Relaxed structures from a DFT study of S on N's site in Si3N4 (P31c)

They can include metastable forms and reference structures, such as a clean host or a free molecule. Learned potentials proposed many of the starting structures, and made any amorphous part.

A periodic cell (N47SSi36, atomic moments summing to 0.5 μB), relaxed in r2SCAN:
84
Lattice="3.8763 -6.7139 5.6197 -7.7525 0 5.6197 -3.8763 -6.7139 -5.6197" pbc="T T T"
N -3.78 -6.707 -4.039
N -2.568 -8.84 -2.661
N -6.31 -6.635 -2.588
N -2.57 -4.596 -2.608
Si -3.89 -8.249 -1.703
N -1.575 -11.178 -1.335
N -8.743 -6.375 -1.288
N -1.005 -6.407 -1.28
N -5.579 -4.345 -1.264
N -1.133 -2.616 -1.3
N -3.89 -6.613 -1.174
Si -5.517 -6.056 -1.161
Si -2.53 -5.578 -1.179
Si -1.152 -10.132 -0.04
Si -6.194 -9.614 -0.02
Si -7.936 -7.248 -0.027
Si -0.193 -7.246 -0.002
Si -5.211 -3.234 0.001
Si -2.299 -2.886 -0.04
S -2.916 -9.053 0.221
N -6.306 -6.71 0.214
N -2.654 -4.573 0.197
N -5.594 -9.021 1.521
N -8.728 -6.998 1.502
N -0.992 -6.997 1.538
N -5.007 -4.07 1.52
N -1.705 -2.374 1.492
Si 0.379 -11.74 1.643
N -1.087 -10.824 1.559
Si -10.233 -7.835 1.571
Si -5.503 -7.291 1.633
Si -3.559 -5.003 1.614
N -3.88 -6.692 1.665
Si -2.523 -7.733 1.789
Si -1.517 -0.661 1.757
N -3.849 -11.146 2.486
N -7.712 -4.476 2.488
N 0.039 -4.477 2.511
Si -4.064 -12.838 2.794
Si -2.269 -10.511 2.805
Si -5.218 -10.14 2.793
Si -7.945 -6.162 2.803
Si -0.169 -6.157 2.834
Si -6.146 -3.817 2.798
Si 1.617 -3.821 2.8
Si -1.379 -3.502 2.754
Si -9.055 -3.437 2.794
N -6.48 -11.31 3.009
N -6.309 -6.7 3.032
N 1.45 -6.731 3.039
N -2.612 -4.676 2.996
N -6.507 -2.135 3.019
N -2.6 -8.818 3.096
N -5.01 -9.324 4.328
N -5.528 -4.405 4.322
N -1.274 -2.673 4.263
Si -6.41 -12.305 4.429
N -0.98 -6.394 4.362
Si -5.478 -6.135 4.446
Si -7.407 -1.712 4.434
Si -3.542 -8.414 4.488
N -3.852 -6.721 4.468
Si 2.293 -6.193 4.466
Si -2.53 -5.605 4.457
N -7.713 -8.931 5.301
N 0.014 -8.933 5.281
N -3.872 -2.225 5.295
Si -6.135 -9.584 5.609
Si -0.152 -7.249 5.642
Si -5.2 -3.281 5.599
N -6.555 -11.262 5.799
N -6.302 -6.729 5.839
N -2.665 -4.582 5.826
N -6.476 -2.13 5.801
N -2.62 -8.818 5.867
N 1.503 -6.771 5.878
N -5.519 -9.028 7.135
N -5.014 -4.103 7.129
N -0.994 -7.002 7.155
Si -2.524 -7.819 7.271
Si -5.475 -7.294 7.263
N -3.85 -6.711 7.272
Si -3.547 -5.013 7.253
N -3.824 -6.733 10.056

A periodic cell (N95SSi72, charge +1), relaxed in r2SCAN:
168
Lattice="0 13.4278 0 11.6288 6.7139 0 -3.8763 6.7139 -11.2395" pbc="T T T"
Si -2.271 10.558 -11.236
Si 7.537 19.603 -11.237
Si 2.523 23.598 -11.238
N -2.778 8.878 -11.056
N 1.248 11.325 -11.013
N -2.452 13.407 -11.016
N 5.305 13.403 -11.032
N 1.208 15.577 -11.042
N -2.638 18.008 -11.02
N 1.417 20.125 -11.022
N 5.079 22.278 -11.022
S 4.84 17.67 -10.896
N 2.715 9.348 -9.708
N -1.674 11.111 -9.703
N 2.859 13.138 -9.707
N -1.154 16.043 -9.714
N 6.641 15.998 -9.652
N 2.164 17.832 -9.719
N -1.037 19.849 -9.711
N 6.74 19.845 -9.695
N 6.062 24.539 -9.716
Si 1.328 12.316 -9.591
Si 6.124 12.845 -9.602
Si -1.617 12.852 -9.595
N 0.01 13.434 -9.596
N 7.763 13.401 -9.593
Si 0.322 15.135 -9.607
Si 8.098 15.083 -9.552
Si -2.552 19 -9.603
Si 2.235 19.566 -9.594
N 3.871 20.166 -9.563
Si 4.184 21.872 -9.592
Si 5.221 19.123 -9.393
N 0.009 8.951 -8.748
N 3.89 15.687 -8.712
N 7.76 22.384 -8.747
Si -0.222 7.266 -8.428
Si 1.574 9.611 -8.429
Si -1.331 9.989 -8.42
Si 3.662 13.992 -8.426
Si -2.293 16.315 -8.437
Si 5.472 16.312 -8.389
Si 2.518 16.708 -8.428
Si 7.557 20.708 -8.415
Si 6.405 23.416 -8.441
N -2.593 8.812 -8.202
N 1.21 11.297 -8.211
N -2.443 13.447 -8.211
N 5.306 13.458 -8.219
N 1.25 15.543 -8.218
N -2.655 17.998 -8.217
N 1.42 20.161 -8.208
N 5.129 22.255 -8.212
N 5.137 18.014 -8.109
N -1.018 7.015 -6.894
N 2.19 9.026 -6.902
N -1.158 10.809 -6.894
N 6.591 10.81 -6.914
N 2.85 13.736 -6.901
N -1.682 15.738 -6.906
N 6.081 15.733 -6.87
N 2.71 17.527 -6.893
N 6.728 20.453 -6.899
Si 2.248 7.293 -6.786
Si 0.317 11.727 -6.786
Si 8.066 11.723 -6.806
N 0.004 13.426 -6.785
N 7.761 13.424 -6.787
Si -1.622 14.006 -6.786
Si 6.13 14 -6.787
Si 1.319 14.549 -6.793
Si 9.083 14.541 -6.773
N 3.881 20.137 -6.773
Si 5.194 21.267 -6.783
Si 4.179 18.431 -6.726
N 3.867 11.19 -5.946
N 0.002 17.902 -5.938
N 7.75 17.903 -5.923
Si -0.211 6.16 -5.625
Si 2.521 10.153 -5.626
Si 5.439 10.542 -5.645
Si 3.648 12.876 -5.625
Si -1.347 16.866 -5.636
Si 6.404 16.867 -5.599
Si 1.567 17.247 -5.618
Si 9.324 17.247 -5.621
Si 7.532 19.591 -5.619
N 1.427 6.69 -5.402
N 5.081 8.854 -5.408
N 1.244 11.311 -5.402
N 9.001 11.309 -5.43
N 5.292 13.405 -5.412
N 1.207 15.561 -5.408
N 8.96 15.559 -5.397
N 5.114 18.01 -5.359
N 9.176 20.117 -5.407
N -1.16 2.616 -4.107
N -1.026 6.405 -4.096
N 2.709 9.326 -4.098
N 6.058 11.112 -4.118
N 2.845 13.121 -4.09
N 6.598 16.046 -4.072
N 2.179 17.825 -4.086
N 9.946 17.818 -4.094
N 6.721 19.843 -4.091
Si 2.24 6.129 -3.976
N 3.869 6.705 -3.976
Si 4.175 8.403 -3.995
Si 1.316 12.3 -3.978
Si 9.075 12.309 -4.028
Si 6.109 12.849 -3.993
N -0.003 13.422 -3.976
N 7.748 13.418 -3.981
Si 0.312 15.122 -3.988
Si 8.064 15.124 -3.975
Si 5.194 19.023 -3.959
Si 9.999 19.55 -3.989
N -0.002 8.94 -3.118
N 7.754 8.95 -3.1
N 3.876 15.673 -3.133
Si 6.364 9.962 -2.863
Si -0.225 7.254 -2.81
Si 7.527 7.256 -2.808
Si 1.572 9.593 -2.817
Si 9.336 9.588 -2.827
Si 3.65 13.988 -2.822
Si 5.444 16.328 -2.81
Si 2.525 16.699 -2.817
Si 10.28 16.695 -2.816
N 1.416 6.723 -2.586
N 5.109 8.803 -2.615
N 1.211 11.279 -2.598
N 8.955 11.289 -2.645
N 5.294 13.462 -2.602
N 1.246 15.538 -2.603
N 9.001 15.536 -2.595
N 5.093 18.013 -2.578
N 9.161 20.131 -2.606
N 6.475 10.865 -1.38
Si 7.916 11.794 -1.396
N 2.73 4.083 -1.277
N 6.72 7.018 -1.278
N 2.189 9.022 -1.283
N 10.038 8.961 -1.345
N 10.584 13.713 -1.274
N 2.849 13.757 -1.276
N 6.043 15.76 -1.27
N 10.468 17.513 -1.283
Si 4.198 5.016 -1.161
N 3.872 6.712 -1.163
Si 10.01 7.231 -1.199
Si 2.245 7.291 -1.169
Si 5.189 7.833 -1.177
Si 0.32 11.7 -1.171
N 0.012 13.396 -1.17
N 7.725 13.466 -1.184
Si 6.087 14.039 -1.17
Si 1.303 14.539 -1.19
Si 9.069 14.56 -1.167
N 0.025 4.494 -0.317
N 3.849 11.205 -0.316
N 7.753 17.909 -0.317
Si 7.532 6.168 -0.002
Si 10.555 9.936 -0.029
Si 2.519 10.146 -0.005
Si 5.413 10.554 -0.026
Si 3.644 12.89 0
Si 9.322 17.253 -0.008

A periodic cell (N95SSi72, charge -1), relaxed in r2SCAN:
168
Lattice="0 13.4278 0 11.6288 6.7139 0 -3.8763 6.7139 -11.2395" pbc="T T T"
Si -2.288 10.538 -11.227
Si 3.668 12.897 -11.217
Si -1.348 16.863 -11.233
Si 2.525 23.625 -11.225
N -2.69 8.853 -11.023
N 1.248 11.345 -11.001
N -2.462 13.404 -11.015
N 5.314 13.419 -11.011
N 1.173 15.541 -11.018
S 4.798 17.832 -11.034
N -2.632 18.011 -11.017
N 1.407 20.149 -10.994
N 5.093 22.292 -11.02
N 2.722 9.358 -9.705
N -1.678 11.112 -9.701
N 2.862 13.14 -9.682
N -1.16 16.04 -9.7
N 6.636 16.006 -9.671
N 2.146 17.822 -9.694
N -1.034 19.846 -9.709
N 6.738 19.847 -9.69
N 6.072 24.547 -9.707
Si 1.328 12.324 -9.576
Si -1.628 12.847 -9.594
Si 6.13 12.857 -9.577
N -0.003 13.426 -9.575
N 7.768 13.411 -9.598
Si 0.309 15.124 -9.581
Si 8.099 15.099 -9.568
Si -2.552 19.007 -9.6
Si 2.24 19.559 -9.595
Si 4.188 21.864 -9.602
N 3.867 20.169 -9.54
Si 5.211 19.088 -9.445
N 0.013 8.958 -8.747
N 3.895 15.679 -8.713
N 7.762 22.379 -8.746
Si -0.218 7.269 -8.434
Si 1.58 9.612 -8.426
Si -1.334 9.99 -8.423
Si 3.68 13.987 -8.395
Si -2.299 16.318 -8.429
Si 5.478 16.309 -8.397
Si 2.527 16.699 -8.422
Si 7.553 20.702 -8.417
Si 6.41 23.415 -8.437
N -2.597 8.821 -8.205
N 1.218 11.298 -8.201
N -2.443 13.445 -8.204
N 5.319 13.455 -8.186
N 1.259 15.529 -8.203
N -2.664 17.998 -8.22
N 1.42 20.158 -8.207
N 5.133 22.253 -8.222
N 5.141 18.009 -8.118
N -1.013 7.024 -6.9
N 2.187 9.021 -6.901
N -1.154 10.829 -6.905
N 6.592 10.8 -6.911
N 2.882 13.744 -6.862
N -1.678 15.735 -6.905
N 6.076 15.725 -6.861
N 2.722 17.513 -6.884
N 6.733 20.453 -6.895
Si 2.258 7.288 -6.796
Si 0.323 11.732 -6.778
Si 8.062 11.729 -6.801
N 0.017 13.432 -6.773
N 7.771 13.427 -6.817
Si -1.614 14.005 -6.782
Si 1.347 14.542 -6.769
Si 9.08 14.548 -6.775
N 3.883 20.122 -6.785
Si 5.19 21.251 -6.803
Si 6.128 13.974 -6.706
Si 4.191 18.422 -6.737
N 3.843 11.192 -5.986
N 0.014 17.899 -5.955
N 7.753 17.916 -5.93
Si 5.401 10.527 -5.667
Si -0.189 6.163 -5.644
Si 2.516 10.159 -5.627
Si 3.731 12.88 -5.583
Si -1.339 16.866 -5.636
Si 6.411 16.866 -5.599
Si 1.572 17.244 -5.615
Si 9.332 17.271 -5.628
Si 7.533 19.598 -5.61
N 1.444 6.688 -5.413
N 5.039 8.828 -5.441
N 1.229 11.302 -5.388
N 9.027 11.318 -5.45
N 1.212 15.561 -5.392
N 8.985 15.596 -5.417
N 5.121 18.014 -5.36
N 9.181 20.122 -5.401
N 5.369 13.336 -5.323
N -1.16 2.618 -4.104
N -0.961 6.413 -4.113
N 2.71 9.329 -4.096
N 5.946 10.99 -4.131
N 2.853 13.12 -4.082
N 7.863 13.474 -4.1
N 6.616 16.07 -4.064
N 2.159 17.829 -4.078
N 9.955 17.831 -4.094
N 6.725 19.84 -4.08
Si 2.236 6.128 -3.977
N 3.86 6.691 -3.988
Si 4.166 8.387 -4.011
Si 1.327 12.307 -3.976
Si 9.14 12.33 -4.049
N 0.003 13.427 -3.966
Si 0.307 15.13 -3.974
Si 8.091 15.143 -3.994
Si 5.194 19.023 -3.958
Si 10.004 19.559 -3.976
Si 6.306 12.66 -3.688
N 7.763 8.941 -3.105
N 0.009 8.954 -3.112
N 3.859 15.699 -3.146
Si 6.328 9.899 -2.856
Si -0.216 7.266 -2.808
Si 7.538 7.259 -2.795
Si 1.581 9.603 -2.809
Si 9.331 9.638 -2.813
Si 3.655 14.007 -2.825
Si 5.439 16.33 -2.815
Si 2.511 16.708 -2.807
Si 10.286 16.706 -2.812
N 9.036 11.324 -2.659
N 1.425 6.736 -2.586
N 5.099 8.72 -2.622
N 1.22 11.289 -2.589
N 5.271 13.546 -2.561
N 1.238 15.546 -2.587
N 9.011 15.56 -2.595
N 5.083 18.02 -2.576
N 9.17 20.125 -2.586
Si 7.562 11.956 -1.897
N 2.72 4.086 -1.267
N 6.728 7.017 -1.259
N 2.192 9.024 -1.273
N 10.023 8.979 -1.33
N 6.478 10.686 -1.32
N 10.591 13.733 -1.277
N 2.847 13.751 -1.277
N 10.476 17.528 -1.278
Si 4.189 5.008 -1.155
Si 2.243 7.29 -1.162
Si 10.013 7.258 -1.182
Si 5.183 7.809 -1.16
Si 0.327 11.714 -1.165
N 0.014 13.408 -1.162
Si 1.315 14.545 -1.171
Si 9.053 14.559 -1.171
N 6.008 15.816 -1.249
N 3.862 6.697 -1.148
N 7.693 13.535 -1.143
Si 6.069 14.102 -1.135
N 0.015 4.476 -0.297
N 3.863 11.195 -0.29
N 7.762 17.926 -0.297
Si 10.408 10.026 -0.015
Si 5.427 10.508 -0.003
Si 3.653 12.886 -0.002
Si 11.396 12.878 -0.001
Si 9.332 17.262 0.001

A periodic cell (N95SSi72, charge -3), relaxed in r2SCAN:
168
Lattice="0 13.4278 0 11.6288 6.7139 0 -3.8763 6.7139 -11.2395" pbc="T T T"
Si -2.319 10.518 -11.235
S 4.128 16.357 -11.173
Si -1.339 16.849 -11.218
Si -0.213 19.576 -11.236
Si 7.519 19.552 -11.238
Si 2.527 23.591 -11.236
Si 5.447 23.963 -11.235
Si 6.291 16.895 -11.083
N -2.611 8.818 -10.993
N 1.25 11.329 -11.026
N -2.449 13.392 -11.029
N 5.333 13.383 -11.042
N 1.136 15.558 -11.043
N -2.638 17.988 -10.998
N 1.406 20.143 -11.025
N 5.085 22.285 -11.021
Si 5.174 18.801 -9.979
N 6.696 19.857 -9.756
N 2.726 9.351 -9.705
N -1.678 11.103 -9.7
N 2.857 13.127 -9.702
N -1.18 16.024 -9.682
N -1.03 19.828 -9.697
N 6.067 24.541 -9.705
Si 1.32 12.312 -9.601
Si -1.64 12.838 -9.602
Si 6.134 12.851 -9.6
N -0.005 13.421 -9.588
N 7.777 13.39 -9.579
Si 0.302 15.126 -9.594
Si 8.103 15.091 -9.58
N 6.65 15.945 -9.617
N 2.057 17.842 -9.641
Si -2.546 18.988 -9.582
Si 2.254 19.57 -9.606
N 3.861 20.137 -9.576
Si 4.186 21.796 -9.606
N 0.008 8.951 -8.732
N 7.746 22.373 -8.728
N 3.848 15.633 -8.535
Si 7.49 20.665 -8.476
Si -0.223 7.26 -8.424
Si 1.582 9.601 -8.433
Si -1.344 9.98 -8.426
Si 3.647 13.953 -8.388
Si -2.317 16.303 -8.407
Si 5.447 16.312 -8.434
Si 2.505 16.715 -8.4
Si 6.397 23.408 -8.436
N 5.024 17.987 -8.327
N -2.593 8.803 -8.194
N 1.208 11.292 -8.213
N -2.47 13.447 -8.219
N 5.297 13.424 -8.202
N 1.228 15.53 -8.2
N -2.655 17.993 -8.18
N 1.415 20.178 -8.209
N 5.115 22.265 -8.219
N -1.027 7.012 -6.883
N 2.183 9.03 -6.89
N -1.157 10.803 -6.89
N 6.594 10.808 -6.906
N 2.805 13.673 -6.879
N -1.704 15.736 -6.87
N 6.08 15.742 -6.879
N 2.691 17.556 -6.877
Si 4.198 18.448 -6.874
N 6.719 20.439 -6.91
Si 2.242 7.289 -6.795
Si 0.313 11.725 -6.787
Si 8.067 11.724 -6.761
N -0.018 13.421 -6.778
N 7.752 13.425 -6.778
Si -1.65 14.001 -6.792
Si 6.121 14.012 -6.785
Si 1.302 14.543 -6.777
Si 9.073 14.543 -6.769
N 3.87 20.145 -6.784
Si 5.187 21.256 -6.814
N 3.872 11.183 -5.932
N -0.018 17.898 -5.914
N 7.758 17.908 -5.921
Si -0.233 6.157 -5.602
Si 2.522 10.152 -5.615
Si 5.449 10.532 -5.635
Si 3.649 12.866 -5.607
Si -1.374 16.867 -5.584
Si 6.4 16.872 -5.625
Si 1.561 17.257 -5.61
Si 9.326 17.252 -5.611
Si 7.522 19.599 -5.625
N 1.413 6.694 -5.401
N 5.083 8.845 -5.421
N 1.239 11.31 -5.394
N 8.982 11.315 -5.36
N 5.287 13.408 -5.406
N 1.194 15.563 -5.393
N 8.964 15.566 -5.391
N 5.131 18.051 -5.449
N 9.168 20.119 -5.4
N -1.173 2.637 -4.057
N -1.037 6.402 -4.072
N 2.723 9.333 -4.085
N 6.064 11.121 -4.129
N 2.839 13.118 -4.08
N 6.596 16.063 -4.083
N 2.172 17.833 -4.076
N 9.948 17.834 -4.084
N 6.725 19.865 -4.092
Si 2.243 6.14 -3.982
N 3.873 6.719 -3.986
Si 4.205 8.418 -3.985
Si 1.308 12.306 -3.967
Si 6.116 12.853 -3.97
N -0.008 13.432 -3.967
N 7.747 13.429 -3.992
Si 0.294 15.144 -3.953
Si 8.062 15.127 -3.963
Si 5.194 19.031 -4.006
Si 9.987 19.572 -3.967
Si 9.053 12.289 -3.893
N 0.007 8.95 -3.133
N 3.867 15.682 -3.147
N 7.762 9.004 -3.037
Si -0.228 7.262 -2.799
Si 7.531 7.304 -2.794
Si 1.578 9.595 -2.804
Si 6.384 10.062 -2.782
Si 3.641 13.997 -2.811
Si 5.439 16.324 -2.814
Si 2.523 16.705 -2.803
Si 10.287 16.7 -2.808
Si 9.366 9.647 -2.686
N 1.424 6.742 -2.598
N 5.138 8.823 -2.607
N 1.212 11.281 -2.588
N 5.281 13.512 -2.627
N 1.276 15.522 -2.596
N 9.009 15.557 -2.597
N 5.075 18.016 -2.62
N 9.171 20.171 -2.584
N 8.963 11.328 -2.473
N 6.325 11.104 -1.428
N 2.733 4.079 -1.269
N 6.695 6.976 -1.292
N 2.182 9.019 -1.271
N 10.232 9.006 -1.328
N 7.716 13.511 -1.254
N 2.853 13.727 -1.276
N 10.607 13.746 -1.277
N 6.018 15.775 -1.27
N 10.477 17.51 -1.274
Si 4.193 5.013 -1.179
N 3.871 6.709 -1.18
Si 2.242 7.283 -1.164
Si 10.051 7.32 -1.175
Si 5.188 7.835 -1.176
N 0.031 13.388 -1.155
Si 6.115 14.024 -1.182
Si 1.317 14.544 -1.156
Si 9.051 14.545 -1.168
Si 0.326 11.701 -1.149
Si 7.986 11.706 -0.927
N 0.013 4.448 -0.306
N 3.857 11.176 -0.268
N 7.756 17.914 -0.307
Si 7.549 6.183 -0.006
Si 5.489 10.536 -0.009

A periodic cell (N95SSi72, charge -2, atomic moments summing to 0.5 μB), relaxed in r2SCAN:
168
Lattice="0 13.4278 0 11.6288 6.7139 0 -3.8763 6.7139 -11.2395" pbc="T T T"
Si -2.327 10.529 -11.235
S 4.24 16.45 -11.167
Si -1.37 16.848 -11.218
Si 6.335 16.813 -11.157
Si -0.232 19.599 -11.233
Si 7.508 19.566 -11.228
Si 5.447 23.961 -11.237
N -2.628 8.83 -11.006
N 1.246 11.323 -11.025
N -2.455 13.382 -11.03
N 5.327 13.399 -11.043
N 1.161 15.576 -11.043
N -2.657 17.988 -10.991
N 1.403 20.133 -11.022
N 5.082 22.28 -11.021
Si 5.196 18.928 -9.857
N 2.722 9.347 -9.705
N -1.69 11.108 -9.7
N 2.859 13.131 -9.703
N -1.173 16.029 -9.687
N 2.075 17.837 -9.673
N -1.036 19.838 -9.694
N 6.718 19.88 -9.722
N 6.062 24.543 -9.707
Si 1.322 12.313 -9.601
Si -1.638 12.843 -9.6
Si 6.13 12.854 -9.603
N -0.003 13.424 -9.595
N 7.77 13.403 -9.582
Si 0.309 15.129 -9.6
Si 8.109 15.1 -9.579
N 6.662 15.985 -9.627
Si -2.554 18.998 -9.582
Si 2.243 19.567 -9.601
N 3.86 20.143 -9.579
Si 4.186 21.82 -9.6
N 0.009 8.955 -8.735
N 7.754 22.388 -8.726
N 3.858 15.646 -8.572
Si -0.225 7.268 -8.42
Si 1.581 9.606 -8.43
Si -1.343 9.984 -8.426
Si 3.652 13.962 -8.394
Si -2.307 16.317 -8.408
Si 5.456 16.319 -8.43
Si 2.505 16.713 -8.413
Si 7.518 20.692 -8.443
Si 6.401 23.419 -8.431
N 5.051 18.002 -8.305
N -2.594 8.807 -8.194
N 1.209 11.296 -8.213
N 5.301 13.434 -8.206
N -2.456 13.456 -8.214
N 1.234 15.533 -8.207
N -2.652 18.006 -8.18
N 1.416 20.176 -8.209
N 5.123 22.264 -8.217
N -1.024 7.015 -6.88
N 2.186 9.031 -6.891
N -1.154 10.807 -6.893
N 6.594 10.814 -6.9
N 2.819 13.691 -6.881
N -1.694 15.74 -6.879
N 6.081 15.747 -6.882
N 2.702 17.555 -6.893
Si 4.202 18.451 -6.853
N 6.726 20.448 -6.899
Si 2.245 7.292 -6.791
Si 0.317 11.728 -6.785
Si 8.07 11.726 -6.76
N -0.007 13.426 -6.779
N 7.754 13.428 -6.774
Si -1.636 14.006 -6.786
Si 6.124 14.014 -6.786
Si 1.31 14.547 -6.781
Si 9.077 14.545 -6.769
N 3.875 20.149 -6.79
Si 5.193 21.262 -6.804
N 3.873 11.187 -5.93
N -0.008 17.902 -5.921
N 7.761 17.909 -5.924
Si -0.227 6.159 -5.603
Si 2.525 10.154 -5.615
Si 5.448 10.537 -5.629
Si 3.653 12.871 -5.608
Si -1.363 16.871 -5.598
Si 6.405 16.874 -5.619
Si 9.329 17.25 -5.615
Si 1.569 17.258 -5.619
Si 7.527 19.598 -5.618
N 1.419 6.694 -5.4
N 5.084 8.849 -5.415
N 1.243 11.313 -5.395
N 8.988 11.314 -5.362
N 5.293 13.412 -5.405
N 1.205 15.566 -5.399
N 8.965 15.564 -5.391
N 5.131 18.046 -5.438
N 9.173 20.119 -5.401
N -1.167 2.632 -4.077
N -1.03 6.399 -4.07
N 2.722 9.329 -4.086
N 6.071 11.119 -4.119
N 2.844 13.121 -4.08
N 6.598 16.058 -4.082
N 2.182 17.83 -4.083
N 9.948 17.828 -4.087
N 6.725 19.858 -4.087
Si 2.249 6.136 -3.981
N 3.877 6.718 -3.983
Si 4.202 8.416 -3.984
Si 1.313 12.305 -3.966
Si 6.12 12.852 -3.973
N -0.004 13.431 -3.968
N 7.752 13.425 -3.975
Si 0.302 15.141 -3.965
Si 8.065 15.124 -3.967
Si 5.195 19.026 -3.997
Si 9.992 19.564 -3.974
Si 9.063 12.289 -3.904
N 0.003 8.948 -3.13
N 3.877 15.679 -3.136
N 7.767 8.994 -3.033
Si -0.223 7.261 -2.8
Si 7.531 7.293 -2.795
Si 1.576 9.591 -2.809
Si 6.384 10.047 -2.786
Si 3.649 13.994 -2.81
Si 5.448 16.32 -2.808
Si 2.529 16.705 -2.807
Si 10.279 16.694 -2.811
Si 9.374 9.626 -2.721
N 1.425 6.736 -2.597
N 5.136 8.822 -2.606
N 1.215 11.277 -2.587
N 5.29 13.491 -2.615
N 1.277 15.525 -2.605
N 9.003 15.543 -2.591
N 5.078 18.011 -2.609
N 9.169 20.153 -2.59
N 8.978 11.313 -2.488
N 10.258 8.972 -1.37
N 6.348 11.048 -1.395
N 2.716 4.092 -1.272
N 6.702 6.988 -1.285
N 2.175 9.018 -1.27
N 2.852 13.741 -1.278
N 10.61 13.746 -1.272
N 6.045 15.756 -1.271
N 10.472 17.505 -1.278
Si 4.189 5.014 -1.175
N 3.872 6.713 -1.172
Si 2.24 7.281 -1.165
Si 10.055 7.288 -1.192
Si 5.189 7.838 -1.176
Si 0.323 11.694 -1.153
N 0.036 13.379 -1.157
N 7.733 13.461 -1.204
Si 6.123 14.007 -1.175
Si 1.312 14.547 -1.166
Si 9.056 14.537 -1.164
Si 8.025 11.671 -0.967
N -0.026 4.453 -0.291
N 3.814 11.196 -0.283
N 7.756 17.912 -0.307
Si 7.546 6.179 -0.005
Si 5.408 10.569 -0.023
Si 6.403 16.875 0.001
